Relaxed structures: TaNbO5

In TaNbO5, a fraction x of the Ta atoms was replaced by V. Every composition used one cell of 14 atoms with 2 of these sites, and the atoms and the lattice relaxed.

TaNbO5 (started in Cm), relaxed in PBEsol+U (SIESTA):
14
Lattice="0.0474 3.8346 -3.8992 0.047 -3.8342 -3.8989 -6.4769 1.9168 -0.0185" pbc="T T T"
O -6.38 1.917 -7.81
O -1.872 0 -5.898
O -4.478 1.917 -5.807
Nb -1.832 0 -4.086
Nb -1.832 3.834 -4.087
O -2.361 -1.917 -3.906
O -4.042 0 -3.894
O -6.427 1.917 -3.911
O -2.361 1.917 -3.906
O -4.042 3.835 -3.895
Ta -4.519 -1.917 -3.764
Ta -4.519 1.918 -3.764
O -1.919 0 -1.999
O -4.525 1.917 -1.908

TaVNb2O10 (P1), relaxed in PBEsol+U (SIESTA):
14
Lattice="0.0589 3.7761 -3.9189 0.0522 -3.7754 -3.9184 -6.3236 1.8822 -0.0031" pbc="T T T"
O -6.132 1.887 -7.805
O -1.823 -0.053 -5.964
O -4.316 1.863 -5.931
Nb -1.823 -0.027 -4.16
Nb -1.757 3.794 -4.147
O -6.262 1.881 -3.975
O -2.324 1.893 -3.979
O -2.321 -1.9 -3.888
O -3.985 -0.034 -3.878
O -3.977 3.812 -3.935
V -4.419 -1.902 -3.661
Ta -4.399 1.895 -3.616
O -1.806 0.039 -2.031
O -4.412 1.917 -1.834

VNbO5 (P1), relaxed in PBEsol+U (SIESTA):
14
Lattice="0.0581 3.7184 -3.9767 0.0577 -3.7187 -3.9771 -6.1633 1.859 0.0021" pbc="T T T"
O -1.71 -0.001 -6.048
O -4.218 1.859 -5.974
Nb -1.75 -0.001 -4.255
Nb -1.75 3.718 -4.255
O -6.019 -1.86 -3.983
O -2.297 -1.86 -3.985
O -3.91 0 -3.954
O -6.019 1.859 -3.983
O -2.296 1.859 -3.985
O -3.909 3.718 -3.954
V -4.288 -1.859 -3.607
V -4.287 1.86 -3.607
O -1.767 -0.001 -2.071
O -4.276 1.859 -1.997
